Relaxed structures: Al3BN4

In Al3BN4, every Al atom was replaced by Sc or In. Each began in the structure of Al3BN4, and the atoms and the lattice relaxed within its symmetry.

Al3BN4 (Imm2), unstable to distortion according to a learned potential, relaxed in HSE06 (VASP) (doubtful: the result may have an error that comes from the set-up or the analysis):
{"group": "Imm2", "cell": {"a": 2.976, "b": 9.271, "c": 5.434}, "sites": [["Al", "2a", 0, 0, 0.6915], ["Al", "4d", 0, 0.2337, 0.3275], ["B", "2b", 0, 0.5, 0.6467], ["N", "2a", 0, 0, 0.295], ["N", "2b", 0, 0.5, 0.3927], ["N", "4d", 0, 0.2143, 0.6596]]}

Al3BN4 (Imm2), unstable to distortion according to a learned potential, relaxed in PBEsol (VASP) (doubtful: the result may have an error that comes from the set-up or the analysis):
{"group": "Imm2", "cell": {"a": 2.987, "b": 9.234, "c": 5.471}, "sites": [["Al", "2a", 0, 0, 0.6917], ["Al", "4d", 0, 0.2331, 0.3274], ["B", "2b", 0, 0.5, 0.6471], ["N", "2a", 0, 0, 0.2948], ["N", "2b", 0, 0.5, 0.3933], ["N", "4d", 0, 0.2144, 0.6591]]}

Al3BN4 (Imm2), unstable to distortion according to a learned potential, relaxed in r2SCAN (VASP) (doubtful: the result may have an error that comes from the set-up or the analysis):
{"group": "Imm2", "cell": {"a": 2.986, "b": 9.267, "c": 5.436}, "sites": [["Al", "2a", 0, 0, 0.6916], ["Al", "4d", 0, 0.2325, 0.3273], ["B", "2b", 0, 0.5, 0.6454], ["N", "2a", 0, 0, 0.2962], ["N", "2b", 0, 0.5, 0.3918], ["N", "4d", 0, 0.2147, 0.6602]]}

Sc3BN4 (Imm2), unstable to distortion according to a learned potential, relaxed in HSE06 (VASP) (doubtful: the result may have an error that comes from the set-up or the analysis):
{"group": "Imm2", "cell": {"a": 3.178, "b": 10.048, "c": 6.17}, "sites": [["B", "2b", 0, 0.5, 0.6397], ["N", "2a", 0, 0, 0.2759], ["N", "2b", 0, 0.5, 0.4163], ["N", "4d", 0, 0.2086, 0.657], ["Sc", "2a", 0, 0, 0.707], ["Sc", "4d", 0, 0.2219, 0.3236]]}

Sc3BN4 (Imm2), unstable to distortion according to a learned potential, relaxed in PBEsol (VASP) (doubtful: the result may have an error that comes from the set-up or the analysis):
{"group": "Imm2", "cell": {"a": 3.156, "b": 9.913, "c": 6.194}, "sites": [["B", "2b", 0, 0.5, 0.6411], ["N", "2a", 0, 0, 0.2745], ["N", "2b", 0, 0.5, 0.4155], ["N", "4d", 0, 0.2097, 0.6561], ["Sc", "2a", 0, 0, 0.7063], ["Sc", "4d", 0, 0.2225, 0.3252]]}

Sc3BN4 (Imm2), unstable to distortion according to a learned potential, relaxed in r2SCAN (VASP) (doubtful: the result may have an error that comes from the set-up or the analysis):
{"group": "Imm2", "cell": {"a": 3.186, "b": 10.078, "c": 6.184}, "sites": [["B", "2b", 0, 0.5, 0.6397], ["N", "2a", 0, 0, 0.2772], ["N", "2b", 0, 0.5, 0.4165], ["N", "4d", 0, 0.2086, 0.6568], ["Sc", "2a", 0, 0, 0.7066], ["Sc", "4d", 0, 0.2213, 0.3231]]}
